Relaxed structures: In4Al3Sb7

One point defect at a time was put into In4Al3Sb7: Al vacancy (site 3 of 3); In vacancy (site 1 of 4); O interstitial. The perfect cell has 42 atoms. Its lattice was held, and the atoms relaxed.

In4Al3Sb7 (Cm), relaxed in r2SCAN:
{"group": "Cm", "cell": {"a": 7.828, "b": 4.52, "c": 25.976, "beta": 95.77}, "sites": [["Al", "2a", 0.2162, 0.5, 0.1485], ["Al", "2a", 0.356, 0.5, 0.568], ["Al", "2a", 0.428, 0, 0.2841], ["In", "2a", 0.002, 0, 0.0061], ["In", "2a", 0.0697, 0.5, 0.7092], ["In", "2a", 0.1418, 0, 0.4254], ["In", "2a", 0.286, 0, 0.8578], ["Sb", "2a", 0.0331, 0.5, 0.5993], ["Sb", "2a", 0.1052, 0, 0.3157], ["Sb", "2a", 0.1817, 0.5, 0.0454], ["Sb", "2a", 0.2495, 0, 0.7485], ["Sb", "2a", 0.3216, 0.5, 0.4648], ["Sb", "2a", 0.3935, 0, 0.1804], ["Sb", "2a", 0.4657, 0.5, 0.8969]]}

In4Al3Sb7 (Cm), relaxed in PBEsol:
{"group": "Cm", "cell": {"a": 7.795, "b": 4.501, "c": 25.827, "beta": 95.77}, "sites": [["Al", "2a", 0.2162, 0.5, 0.1486], ["Al", "2a", 0.356, 0.5, 0.5682], ["Al", "2a", 0.428, 0, 0.2843], ["In", "2a", 0.0019, 0, 0.006], ["In", "2a", 0.0697, 0.5, 0.7092], ["In", "2a", 0.1419, 0, 0.4254], ["In", "2a", 0.286, 0, 0.8577], ["Sb", "2a", 0.0331, 0.5, 0.5993], ["Sb", "2a", 0.1052, 0, 0.3157], ["Sb", "2a", 0.1817, 0.5, 0.0452], ["Sb", "2a", 0.2495, 0, 0.7485], ["Sb", "2a", 0.3217, 0.5, 0.4647], ["Sb", "2a", 0.3935, 0, 0.1803], ["Sb", "2a", 0.4657, 0.5, 0.8968]]}

A neutral Al vacancy (site 3 of 3) in In4Al3Sb7 (Cm), 42-atom cell, relaxed in r2SCAN:
41
Lattice="6.7795 -3.9141 0 6.7795 3.9141 0 -2.2598 1.3047 25.8447" pbc="T T T"
In 5.002 0.291 0.264
In 8.564 0.275 0.267
In 6.769 3.351 0.264
Sb 4.521 -2.601 0.934
Sb 2.253 1.299 0.934
Sb 6.78 1.304 3.304
Al 4.519 -2.608 3.584
Al 2.259 1.305 3.584
Sb 6.779 -1.37 4.576
Sb 2.316 -1.272 4.576
Sb 4.462 2.643 4.575
Al 6.778 -1.292 7.263
Al 4.528 2.605 7.263
Al 9.027 2.604 7.263
Sb -0.002 0.006 8.075
Sb 4.514 -0.002 8.075
Sb 9.041 -0.001 8.076
In 0.001 0.002 10.925
In 4.519 -0.002 10.925
In 9.038 0.001 10.925
Sb 2.262 1.305 11.946
Sb 6.777 1.306 11.944
Sb 11.299 1.303 11.946
Al 2.263 1.305 14.624
Al 6.778 1.306 14.623
Al 11.3 1.302 14.624
Sb 2.261 -1.306 15.434
Sb 6.781 -1.305 15.434
Sb 4.521 2.608 15.45
In 6.78 -1.304 18.284
In 4.522 2.608 18.31
In 9.039 2.609 18.284
Sb 0.011 0.005 19.328
Sb 4.52 -0.012 19.328
Sb 9.032 0.004 19.326
In 4.522 0.02 22.174
In 9.06 -0.012 22.171
In 6.763 3.902 22.174
Sb 2.264 1.306 23.23
Sb 6.78 1.304 23.232
Sb 11.3 1.3 23.23

A neutral Al vacancy (site 3 of 3) in In4Al3Sb7 (Cm), 42-atom cell, relaxed in PBEsol:
41
Lattice="6.751 -3.8977 0 6.751 3.8977 0 -2.2503 1.2992 25.6963" pbc="T T T"
In 4.996 0.294 0.299
In 8.508 0.285 0.303
In 6.744 3.321 0.299
Sb 4.501 -2.593 0.903
Sb 2.246 1.296 0.903
Sb 6.75 1.3 3.202
Al 4.498 -2.597 3.55
Al 2.248 1.3 3.55
Sb 6.749 -1.356 4.515
Sb 2.299 -1.269 4.515
Sb 4.447 2.629 4.515
Al 6.749 -1.282 7.197
Al 4.511 2.592 7.198
Al 8.985 2.592 7.197
Sb -0.002 0.01 8.011
Sb 4.491 -0.003 8.011
Sb 9.005 -0.002 8.012
In 0.001 0.003 10.848
In 4.498 -0.002 10.848
In 9 0.001 10.849
Sb 2.252 1.3 11.872
Sb 6.748 1.301 11.867
Sb 11.252 1.297 11.872
Al 2.255 1.3 14.545
Al 6.749 1.3 14.543
Al 11.253 1.295 14.545
Sb 6.753 -1.3 15.353
Sb 4.503 2.597 15.374
Sb 9.003 2.597 15.353
In 6.752 -1.299 18.19
In 4.503 2.597 18.222
In 9.002 2.597 18.19
Sb 0.013 0.006 19.239
Sb 4.502 -0.014 19.239
Sb 8.993 0.005 19.238
In 4.504 0.025 22.072
In 9.026 -0.014 22.07
In 6.731 3.882 22.072
Sb 2.254 1.298 23.135
Sb 6.754 1.297 23.138
Sb 11.254 1.297 23.135

A neutral In vacancy (site 1 of 4) in In4Al3Sb7 (Cm), 42-atom cell, spin-polarized, relaxed in r2SCAN:
41
Lattice="6.7795 -3.9141 0 6.7795 3.9141 0 -2.2598 1.3047 25.8447" pbc="T T T"
In 4.515 -0.002 0.251
In 9.039 0.005 0.251
Sb 1.957 1.135 1.049
Sb 6.775 1.651 1.049
Sb 4.822 -2.784 1.052
Al 4.534 -2.618 3.72
Al 2.236 1.296 3.72
Al 6.775 1.33 3.72
Sb 2.266 -1.308 4.589
Sb 6.775 -1.29 4.588
Sb 4.505 2.605 4.588
Al 2.268 -1.309 7.278
Al 6.778 -1.293 7.278
Al 4.508 2.604 7.278
Sb -0.002 0.001 8.094
Sb 4.518 0 8.123
Sb 9.038 0.001 8.123
In -0.001 0.001 10.947
In 4.52 -0.001 10.968
In 9.04 0.001 10.968
Sb 4.523 -2.611 12.002
Sb 2.256 1.303 11.996
Sb 6.779 1.309 11.996
Al 4.523 -2.611 14.687
Al 2.259 1.303 14.68
Al 6.781 1.306 14.68
Sb 2.26 -1.305 15.509
Sb 6.784 -1.303 15.509
Sb 4.52 2.605 15.509
In 2.261 -1.305 18.37
In 6.783 -1.303 18.37
In 4.52 2.606 18.37
Sb -0.005 0.003 19.412
Sb 4.521 -0.009 19.417
Sb 9.047 0.003 19.417
In 4.524 -0.134 22.276
In -0.11 0.063 22.271
In 9.157 0.063 22.276
Sb 2.263 1.302 23.216
Sb 6.784 1.303 23.216
Sb 4.526 -2.613 23.615

A neutral In vacancy (site 1 of 4) in In4Al3Sb7 (Cm), 42-atom cell, spin-polarized, relaxed in PBEsol:
41
Lattice="6.751 -3.8977 0 6.751 3.8977 0 -2.2503 1.2992 25.6963" pbc="T T T"
In 4.497 0 0.339
In 8.999 0.003 0.339
Sb 4.918 -2.839 0.963
Sb 1.831 1.061 0.966
Sb 6.747 1.781 0.966
Al 4.534 -2.617 3.635
Al 2.218 1.28 3.636
Al 6.752 1.336 3.636
Sb 2.274 -1.313 4.506
Sb 6.752 -1.273 4.506
Sb 4.478 2.585 4.506
Al 2.264 -1.307 7.196
Al 6.752 -1.284 7.197
Al 4.488 2.59 7.197
Sb 0 0 8.009
Sb 4.501 -0.001 8.052
Sb 9.002 0 8.052
In -0.001 0.001 10.856
In 4.501 -0.002 10.889
In 9.003 0 10.889
Sb 4.507 -2.602 11.928
Sb 2.245 1.295 11.92
Sb 6.752 1.305 11.92
Al 4.504 -2.601 14.614
Al 2.249 1.297 14.603
Al 6.752 1.302 14.603
Sb 2.25 -1.299 15.442
Sb 6.756 -1.296 15.442
Sb 4.501 2.592 15.442
In 2.245 -1.296 18.296
In 6.755 -1.295 18.296
In 4.499 2.593 18.296
Sb -0.012 0.007 19.35
Sb 4.5 -0.013 19.351
Sb 9.013 0.007 19.351
In 4.5 -0.122 22.205
In -0.107 0.062 22.205
In 9.106 0.061 22.205
Sb 2.25 1.3 23.142
Sb 6.75 1.299 23.142
Sb 4.499 -2.598 23.562

A neutral O interstitial in In4Al3Sb7 (Cm), 42-atom cell, relaxed in r2SCAN:
43
Lattice="6.7795 -3.9141 0 6.7795 3.9141 0 -2.2598 1.3047 25.8447" pbc="T T T"
In 6.728 -3.855 0.205
In 9.034 0.03 0.172
In 4.506 0.079 0.165
Sb 4.482 -2.532 1.199
Sb 2.235 1.35 1.2
Sb 6.781 1.354 1.188
Al 4.518 -2.537 3.86
Al 2.266 1.379 3.861
Al 6.799 1.369 3.852
Sb 2.272 -1.217 4.688
Sb 6.776 -1.238 4.684
Sb 4.547 2.671 4.67
Al 2.302 -1.191 7.366
Al 6.781 -1.231 7.365
Al 4.578 2.666 7.353
Sb 9.079 0.082 8.023
Sb 0.037 0.082 8.215
Sb 4.555 0.085 8.276
In 9.136 0.083 10.796
In 0.081 0.124 11.067
In 4.569 0.141 11.163
Sb 4.533 -2.546 12.014
Sb 6.957 1.375 11.995
Sb 2.3 1.515 12.075
Al 11.068 0.554 14.532
Al 7.731 1.391 14.535
Al 2.298 2.386 14.622
O 9.219 0.335 14.713
Sb 4.846 2.012 15.431
Sb 6.598 -2.071 15.668
Sb 1.763 -0.325 15.715
In 4.484 2.599 18.205
In 6.623 -1.372 18.442
In 2.04 -1.173 18.423
Sb 8.957 0.026 19.174
Sb 4.392 0.036 19.379
Sb 6.578 3.907 19.57
In 9 0.036 22.041
In 4.464 0.032 22.197
In 6.69 3.935 22.36
Sb 6.758 1.285 23.202
Sb 11.187 1.348 23.234
Sb 2.215 1.376 23.184

A neutral O interstitial in In4Al3Sb7 (Cm), 42-atom cell, relaxed in PBEsol:
43
Lattice="6.751 -3.8977 0 6.751 3.8977 0 -2.2503 1.2992 25.6963" pbc="T T T"
In 6.694 -3.835 0.2
In 9.001 0.034 0.151
In 4.485 0.092 0.154
Sb 4.458 -2.51 1.183
Sb 6.758 1.349 1.171
Sb 2.221 1.352 1.184
Al 4.497 -2.526 3.841
Al 2.258 1.377 3.841
Al 6.775 1.361 3.832
Sb 4.532 2.659 4.644
Sb 2.262 -1.208 4.665
Sb 6.746 -1.236 4.661
Al 2.292 -1.185 7.337
Al 6.748 -1.239 7.337
Al 4.566 2.645 7.323
Sb 9.041 0.075 7.962
Sb 0.036 0.071 8.201
Sb 4.538 0.076 8.249
In 9.091 0.066 10.723
In 0.072 0.086 11.047
In 4.564 0.115 11.121
Sb 4.497 -2.564 11.965
Sb 6.938 1.333 11.97
Sb 2.297 1.493 12.003
Al 11.037 0.537 14.492
Al 7.666 1.288 14.532
Al 2.327 2.316 14.544
O 9.201 0.282 14.725
Sb 4.912 1.939 15.344
Sb 6.502 -1.971 15.542
Sb 1.711 -0.265 15.57
In 4.477 2.612 18.079
In 6.576 -1.332 18.311
In 2.039 -1.113 18.267
Sb 8.919 0.064 19
Sb 4.368 0.072 19.271
Sb 6.555 3.923 19.44
In 8.964 0.052 21.858
In 4.437 0.043 22.077
In 6.659 3.934 22.224
Sb 6.738 1.287 23.042
Sb 2.2 1.398 23.035
Sb 11.128 1.347 23.089
